Computed properties of RhCu2In (P4/mmm)

RhCu2In was built from PdCu2In (P4/mmm) by replacing Pd by Rh.

Our DFT code relaxed the cell in r2SCAN, with our DFT code's soft PAW datasets, plane waves to 500 eV, Gaussian smearing of 0.1 eV. A copy was also relaxed with PBEsol (our DFT code).

Computing times, on virtual CPUs of a shared AMD EPYC server
Method | k-points | One run
r2SCAN (our DFT code) | 10×10×11 | 46 s on 1 CPU
PBEsol (our DFT code) | 10×10×11 | 33 s on 1 CPU
SCAN (VASP) | 10×10×11 | not given
TASK (VASP) | 10×10×11 | not given
HSE06 (our DFT code) | 8×8×9 | 76 s on 4 CPUs
HSEsol (our DFT code) | 8×8×9 | 77 s on 4 CPUs
One run is the wall time to compute the 4-atom cell from scratch, at fixed geometry with those k-points, plus any analysis of its bands, orbitals and charges, which differs between methods.

The plasma energy is the unscreened one, from the bands' slopes on the Fermi surface, which was sampled on a fine grid of its own, and not on the k-mesh. It is not the plasmon's energy, which is shifted by transitions between bands. Among metals that have been measured, Drude fits to optical data mostly come within 10% of such values for simple and noble metals. They are up to about 40% lower for transition metals and their compounds, and lower still for strongly correlated ones. The mean over directions is a root mean square. The resistivity is only the part that phonons cause in a perfect, ordered crystal, by the Boltzmann equation with harmonic phonons and no thermal expansion. In tests, half of 74 compounds measured 1.1 to 2 times r2SCAN's value, or 1.2 to 2.1 times PBEsol's, in part from their defects. A quarter measured more, carbides often several times as much, and a few about a third less than was computed. The mean over directions is the inverse of the mean conductivity, and is near a polycrystal's value.

Property | r2SCAN | PBEsol
Formation energy (eV/atom) | −0.190 | −0.158
Volume per atom (Å³) | 14.18 | 13.96
Resistivity from phonons at 300 K (mean over directions), in μΩ cm | 9.38 | 8.95
Drude plasma energy (mean over directions), in eV | 4.81 | 4.72

It has no band gap in r2SCAN. It has none in HSE06 or HSEsol either.

At 0 K, r2SCAN finds no imaginary vibration in a supercell of 144 atoms.

The crystal is tetragonal, P4/mmm (No. 123), with a = 3.796 Å, c = 3.935 Å. Its sites are Cu 2e (0, 1/2, 1/2); Rh 1a (0, 0, 0); In 1c (1/2, 1/2, 0).